Crystal record: SbReVO6 (P21)

The starting structure is that of Sb2WO6 (P21), with the Sb on one of its sites replaced by V, and W replaced by Re.

VASP relaxed the atoms and the lattice in PBE+U, with PBE PAW potentials (O, V_pv, Sb, Re), a 520 eV cutoff, Gaussian smearing of 0.05 eV, U = 3.25 eV on V d and 4×5×3 k-points along the computed cell's own vectors. r2SCAN was run once at that geometry, with no U, from the same starting spins. The spins are collinear and spin–orbit coupling is left out, so no moment has an orbital part. An atom's moment is the part within a sphere round it, so the atoms' moments needn't add up to the cell's. In a test, such moments on V to Ni lay typically 0.2 to 0.4 μB from measured ordered moments. In a test, a search of spin orders like the one below ended with antiparallel spins for three in four known antiferromagnets, and with parallel ones for seven in eight ferromagnets.

Computing times, on virtual CPUs of a shared server
Method | k-points | Work | Runs | Total CPU time
PBE+U (VASP) | 4×5×3 | 1 cell of 18 atoms, relaxed | 8 | 2.9 h
r2SCAN (VASP) | 4×5×3 | 1 cell of 18 atoms, fixed geometry | 1 | 46 min
A total includes any relaxation, mostly from another method's geometry, and further runs for band edges, spin states, other properties or references, whose cells and meshes can differ.

In a metal, r2SCAN tends to overstate moments. The PBE+U formation energy is against the pure elements, each relaxed by the same method but with no U on V. It includes the fitted corrections of Wang et al. (2021) that the Materials Project uses: −0.687 eV for each O and −1.700 eV for each V. In a test on known compounds, such values lay typically 0.05 eV per atom from measured enthalpies, and over 0.18 in one case of ten. It doesn't show whether the crystal is stable against other compounds.

The crystal is monoclinic, P21 (No. 4), with a = 5.565 Å, b = 5.137 Å, c = 8.573 Å, β = 90.8°. These and the sites are of the conventional cell, and the computed one has 18 atoms.

Element | Site | Position | Spin moment in PBE+U (μB) | Spin moment in r2SCAN (μB)
O | 2a | 0.5074, 0.2732, 0.4481 | 0.02 | 0.04
O | 2a | 0.0041, 0.7808, 0.5437 | −0.01 | 0.00
O | 2a | 0.2763, 0.9231, 0.2783 | 0.03 | 0.02
O | 2a | 0.2665, 0.1592, 0.7028 | 0.01 | −0.01
O | 2a | 0.3745, 0.6744, 0.0070 | −0.04 | −0.05
O | 2a | 0.1177, 0.2754, 0.9728 | 0.00 | 0.01
V | 2a | 0.5764, 0.8821, 0.1411 | 1.88 | 1.77
Sb | 2a | 0.0981, 0.5505, 0.1545 | 0.01 | 0.01
Re | 2a | 0.2543, 0.0201, 0.4951 | 0.41 | 0.76

Property | Method and value
Net spin moment of the 18-atom cell | PBE+U gives 4.97 μB, r2SCAN gives 5.50 μB
Formation energy | PBE+U gives −2.019 eV/atom
Volume | PBE+U gives 13.61 Å³ per atom

In PBE+U the state given has parallel spins, and no gap or one of under 0.1 eV. Its spins started with sizes of 3 μB on V and 1 μB on Re. The crystal was first relaxed from a start with parallel spins, and two other patterns of signs were then tried at that geometry. The first state is the one given. The nearest other had antiparallel spins that cancel, and lay 7 meV per atom of Re or V above it. So small a difference leaves the true order open. The relaxation kept the symmetry of the atoms and their starting spins. Any distortions of under 0.02 Å were then averaged out. r2SCAN reached another spin state than PBE+U did.